Trigonal Ni2PdSn2 from first principles

This crystal was built from Ni2AuSn2 (P3m1; itself made from Pd2AuSn2 by substitution) by replacing Au by Pd.

How was it computed?
VASP relaxed the cell in r2SCAN, with PBE PAW potentials (Ni, Pd, Sn_d), a 500 eV cutoff, Gaussian smearing of 0.1 eV. That geometry also served for RPA@r2SCAN (VASP). A copy was also relaxed with PBEsol (VASP).

Computing times, on virtual CPUs of a shared Intel Xeon server
Method | k-points | One run
r2SCAN (VASP) | 10×10×7 | not given
r2SCAN (GPAW) | 10×10×7 | 2.3 min on 8 CPUs
PBEsol (VASP) | 10×10×7 | not given
OFR2 (VASP) | 10×10×7 | not given
RPA@r2SCAN (VASP) | n/a | not given
One run is the wall time to compute the 5-atom cell from scratch, at fixed geometry with those k-points, plus any analysis of its bands, orbitals and charges, which differs between methods. The RPA's time for a cell covers about twenty starts of its program, on the primitive cell and several k-meshes, which count as one run.

The properties listed below are for a state with no moment on Ni. The RPA's numerical error is about 5 meV per atom in a crystal with a clear gap and 15 in one without, or at times three times that, so it doesn't resolve smaller differences. Its formation energies count from magnetic elements whose own energies can be 0.1 to 0.2 eV per atom off. The density of states is a broadened average over interpolated bands, and can be 20% or more from the value at the Fermi level itself.

Where are the atoms?
The crystal is trigonal (P3m1). Its primitive cell in JSON:
{"lattice_angstrom": [[4.2281, 0.0, 0.0], [-2.1141, 3.6616, 0.0], [0.0, 0.0, 5.2679]], "species": ["Ni", "Ni", "Sn", "Sn", "Pd"], "fractional": [[0.6667, 0.3333, 0.7494], [0.3333, 0.6667, 0.5091], [0.6667, 0.3333, 0.2583], [0.0, 0.0, 0.7227], [0.3333, 0.6667, 0.0104]]}

What does the calculation predict?
Property | r2SCAN | PBEsol | RPA@r2SCAN
Formation energy (eV/atom) | −0.288 | −0.369 | −0.337
Volume per atom (Å³) | 16.31 | 16.05 | n/a
Density of states at E_F (states/eV per atom) | 0.43 | 0.45 | n/a

It has no band gap in r2SCAN.

What is known of its stability?
At 0 K, the machine-learned potential PET-OMat-S finds no imaginary vibration in a supercell of 40 atoms.